Computed properties of Ge2SSe3 (Pmn21)

This crystal was modelled from Sn2SSe3 (Pmn21) by replacing Sn by Ge.

How was it computed?
We optimised the atoms and lattice with plane-wave r2SCAN+D3(BJ) in our DFT code, keeping the symmetry. We then ran HLE17 (VASP) and PBEsol (VASP) on the result. For comparison we relaxed it with rVV10 (our DFT code).

Computing times, on virtual CPUs of a shared AMD EPYC server
Method | k-points | One run
r2SCAN+D3(BJ) (our DFT code) | 8×5×3 | 2 min on 1 CPU
r2SCAN+D3(BJ) (GPAW) | 8×5×3 | not given
rVV10 (our DFT code) | 8×5×3 | 97 s on 1 CPU
PBEsol (VASP) | 8×5×3 | not given
HLE17 (VASP) | 8×5×3 | not given
One run is the wall time to compute the 12-atom cell from scratch, at fixed geometry with those k-points, plus any analysis of its bands, orbitals and charges, which differs between methods.

The formation energy's elemental references include the S8 molecule. HLE17 is the meta-GGA TPSS with its exchange raised by a quarter and its correlation halved, for band gaps. The density of states is a broadened average over interpolated bands, and can be 20% or more from the value at the Fermi level itself.

Where are the atoms?
Orthorhombic, Pmn21 (No. 31), with a = 3.552 Å, b = 6.139 Å, c = 12.178 Å
S 2a (0, 0.751, 0.1109)
Se 2a (0, 0.083, 0.3770), 2a (0, 0.415, 0.8775), 2a (0, 3/4, 0.6236)
Ge 2a (0, 0.080, 0.0005), 2a (0, 0.414, 0.4993)

What does the calculation predict?
Property | Method and value
Band gap (eV) | r2SCAN+D3(BJ) gives 0.00, rVV10 gives 0.00, HLE17 gives 0.19, PBEsol gives 0.00
Formation energy (eV/atom) | r2SCAN+D3(BJ) gives −0.207, rVV10 gives −0.122
Volume per atom (Å³) | r2SCAN+D3(BJ) gives 22.13, rVV10 gives 22.71
Density of states within 0.4 eV of E_F (states/eV per atom) | r2SCAN+D3(BJ) gives 0.23, rVV10 gives 0.43, PBEsol gives 0.35

It has no band gap in r2SCAN+D3(BJ), and the states at the Fermi level are mainly Se p.